Relaxed structures: MnCo2

In MnCo2, one Mn atom in 9 was replaced by Cr or Ni. All runs used one cell of 27 atoms, in which the atoms and the lattice relaxed.

MnCo2 (P-3m1), relaxed in rSCAN (GPAW):
{"group": "P-3m1", "cell": {"a": 2.424, "c": 5.965}, "sites": [["Co", "2d", "1/3", "2/3", 0.3293], ["Mn", "1a", 0, 0, 0]]}

Cr substituting for Mn in MnCo2 (P-3m1), 1 in 9, relaxed in LDA (VASP):
{"group": "R-3m", "cell": {"a": 7.189, "c": 17.658}, "sites": [["Co", "18h", 0.1107, 0.5553, 0.2235], ["Co", "18h", 0.1109, 0.5554, 0.5569], ["Co", "18h", 0.111, 0.222, 0.2233], ["Cr", "3a", 0, 0, 0], ["Mn", "6c", 0, 0, 0.3331], ["Mn", "18f", 0, 0.3355, 0]]}

Ni substituting for Mn in MnCo2 (P-3m1), 1 in 9, relaxed in LDA (VASP):
{"group": "R-3m", "cell": {"a": 7.182, "c": 17.621}, "sites": [["Co", "18h", 0.108, 0.554, 0.5558], ["Co", "18h", 0.1108, 0.5554, 0.2233], ["Co", "18h", 0.1109, 0.5555, 0.8909], ["Mn", "6c", 0, 0, 0.3347], ["Mn", "18f", 0, 0.3348, 0], ["Ni", "3a", 0, 0, 0]]}

Ni substituting for Mn in MnCo2 (P-3m1), 1 in 9, relaxed in rSCAN (GPAW):
{"group": "R-3m", "cell": {"a": 7.274, "c": 17.873}, "sites": [["Co", "18h", 0.1075, 0.5538, 0.5558], ["Co", "18h", 0.1106, 0.5553, 0.2233], ["Co", "18h", 0.111, 0.5555, 0.891], ["Mn", "6c", 0, 0, 0.3347], ["Mn", "18f", 0, 0.3346, 0], ["Ni", "3a", 0, 0, 0]]}
